Relaxed structures: TiPd2

The amount of Au in TiPd2 was varied, by putting it in place of one Ti atom in cells of 27 and 15 atoms. In each cell the atoms and the lattice relaxed.

Au substituting for Ti in TiPd2 (I4/mmm), 11.1% Au, relaxed in r2SCAN:
{"group": "I4/mmm", "cell": {"a": 9.751, "c": 8.668}, "sites": [["Au", "2a", 0, 0, 0], ["Pd", "4e", 0, 0, 0.3421], ["Pd", "16m", 0.1718, 0.1718, 0.1602], ["Pd", "16n", 0, 0.3351, 0.3438], ["Ti", "8h", 0.1676, 0.1676, 0.5], ["Ti", "8i", 0, 0.3297, 0]]}

Au substituting for Ti in TiPd2 (I4/mmm), 11.1% Au, relaxed in PBEsol:
{"group": "I4/mmm", "cell": {"a": 9.701, "c": 8.571}, "sites": [["Au", "2a", 0, 0, 0], ["Pd", "4e", 0, 0, 0.3412], ["Pd", "16m", 0.1714, 0.1714, 0.1609], ["Pd", "16n", 0, 0.3351, 0.3431], ["Ti", "8h", 0.1674, 0.1674, 0.5], ["Ti", "8i", 0, 0.3295, 0]]}

Au substituting for Ti in TiPd2 (I4/mmm), 11.1% Au, relaxed in HSE06:
{"group": "I4/mmm", "cell": {"a": 9.706, "c": 8.719}, "sites": [["Au", "2a", 0, 0, 0], ["Pd", "4e", 0, 0, 0.3431], ["Pd", "16m", 0.1723, 0.1723, 0.159], ["Pd", "16n", 0, 0.3347, 0.3449], ["Ti", "8h", 0.1681, 0.1681, 0.5], ["Ti", "8i", 0, 0.33, 0]]}

Au substituting for Ti in TiPd2 (I4/mmm), 20% Au, relaxed in r2SCAN:
{"group": "I4/m", "cell": {"a": 7.247, "c": 8.754}, "sites": [["Au", "2a", 0, 0, 0], ["Pd", "4e", 0, 0, 0.3432], ["Pd", "16i", 0.1079, 0.3148, 0.1576], ["Ti", "8h", 0.1082, 0.3037, 0.5]]}

Au substituting for Ti in TiPd2 (I4/mmm), 20% Au, relaxed in PBEsol:
{"group": "I4/m", "cell": {"a": 7.219, "c": 8.628}, "sites": [["Au", "2a", 0, 0, 0], ["Pd", "4e", 0, 0, 0.3418], ["Pd", "16i", 0.1076, 0.314, 0.1585], ["Ti", "8h", 0.1078, 0.3037, 0.5]]}

Au substituting for Ti in TiPd2 (I4/mmm), 20% Au, relaxed in HSE06:
{"group": "I4/m", "cell": {"a": 7.197, "c": 8.864}, "sites": [["Au", "2a", 0, 0, 0], ["Pd", "4e", 0, 0, 0.3449], ["Pd", "16i", 0.1081, 0.3156, 0.1561], ["Ti", "8h", 0.1081, 0.3039, 0.5]]}

Au substituting for Ti in TiPd2 (I4/mmm), 20% Au, relaxed in HSE12s:
{"group": "I4/m", "cell": {"a": 7.166, "c": 8.919}, "sites": [["Au", "2a", 0, 0, 0], ["Pd", "4e", 0, 0, 0.3456], ["Pd", "16i", 0.108, 0.3157, 0.1556], ["Ti", "8h", 0.1084, 0.3035, 0.5]]}
